Tetragonal Tl4CuCrF8 from first principles

The starting structure is that of K2CuF4 (I4/mcm), with the Cu on one of its sites replaced by Cr, and K replaced by Tl.

Method
VASP relaxed the atoms and the lattice in PBE+U, with PBE PAW potentials (F, Cr_pv, Cu, Tl_d), a 520 eV cutoff, Gaussian smearing of 0.05 eV, U = 3.7 eV on Cr d and 4×4×4 k-points along the computed cell's own vectors. r2SCAN was run once at that geometry, with no U, from the same starting spins. Its potential for Cr has the 3p shell in the core. The spins are collinear and spin–orbit coupling is left out, so no moment has an orbital part. An atom's moment is the part within a sphere round it, so the atoms' moments needn't add up to the cell's. In a test, such moments on V to Ni lay typically 0.2 to 0.4 μB from measured ordered moments. In a test, a search of spin orders like the one below ended with antiparallel spins for three in four known antiferromagnets, and with parallel ones for seven in eight ferromagnets.

Computing times, on virtual CPUs of a shared Intel Xeon server
Method | k-points | Work | Runs | Total CPU time
PBE+U (VASP) | 4×4×4 | 1 cell of 28 atoms, relaxed | 10 | 28 h
r2SCAN (VASP) | 4×4×4 | 1 cell of 28 atoms, fixed geometry | 1 | 7.1 h
A total includes any relaxation, mostly from another method's geometry, and further runs for band edges, spin states, other properties or references, whose cells and meshes can differ.

A machine-learned potential finds that the relaxed structure, once disturbed, distorts and gains about 5 meV per atom or more. In a metal, r2SCAN tends to overstate moments. The PBE+U formation energy is against the pure elements, each relaxed by the same method but with no U on Cr. It includes the fitted corrections of Wang et al. (2021) that the Materials Project uses: −0.462 eV for each F and −1.999 eV for each Cr. In a test on known compounds, such values lay typically 0.05 eV per atom from measured enthalpies, and over 0.18 in one case of ten. It doesn't show whether the crystal is stable against other compounds.

Structure
The crystal is tetragonal (P4/mmm). Its 28-atom cell in extended XYZ format, in Å:
28
Lattice="0 -5.7845 0 -5.7845 0 0 2.8922 -2.8922 -15.2918" pbc="T T T"
F -2.892 -2.892 -9.623
F -1.446 -4.338 -7.646
F 0 -2.892 -12.678
F -1.446 -1.446 -7.646
F -1.446 -1.446 0
F 0 -5.784 -5.669
F -2.892 -5.784 -12.678
F -2.892 -5.784 -2.613
F -2.892 -2.892 -5.669
F 1.446 -4.338 -7.646
F -4.338 -4.338 0
F 0 -2.892 -2.613
F -4.338 -1.446 0
F 0 -5.784 -9.623
F -1.446 -4.338 0
F 1.446 -1.446 -7.646
Cr 0 -5.784 -7.646
Cr -2.892 -2.892 -7.646
Cu 0 -2.892 0
Cu -2.892 0 0
Tl -2.892 -2.892 -2.078
Tl 0 -5.784 -13.214
Tl 0 -5.784 -2.078
Tl -2.892 -2.892 -13.214
Tl 0 -2.892 -5.137
Tl -2.892 -5.784 -10.154
Tl 0 -2.892 -10.154
Tl -2.892 -5.784 -5.137

Spin moments in μB, in the same order of atoms:
PBE+U: 0.00 −0.01 0.00 −0.01 0.03 0.00 0.00 0.00 0.00 −0.01 0.03 0.00 0.03 0.00 0.03 −0.01 3.31 3.31 0.27 0.27 0.00 0.00 0.00 0.00 0.00 0.00 0.00 0.00
r2SCAN: 0.00 0.01 0.00 0.01 0.04 0.00 0.00 0.00 0.00 0.01 0.04 0.00 0.04 0.00 0.04 0.01 3.28 3.28 0.36 0.36 0.00 0.00 0.00 0.00 0.00 0.00 0.00 0.00

Results
Property | Method and value
Net spin moment of the 28-atom cell | PBE+U gives 7.46 μB, r2SCAN gives 7.63 μB
Formation energy | PBE+U gives −2.181 eV/atom
Volume | PBE+U gives 18.27 Å³ per atom

In PBE+U the state given has parallel spins, and no gap or one of under 0.1 eV. Its spins started with sizes of 4 μB on Cr and 1 μB on Cu. The crystal was first relaxed from a start with parallel spins, and one other pattern of signs was then tried at that geometry. The first state is the one given. The other had antiparallel spins that cancel, and lay 177 meV per atom of Cr above it. An order that wasn't tried may lie lower. The relaxation kept the symmetry of the atoms and their starting spins. Any distortions of under 0.02 Å were then averaged out. The crystal started in the space group I4/mcm and ended in P4/mmm.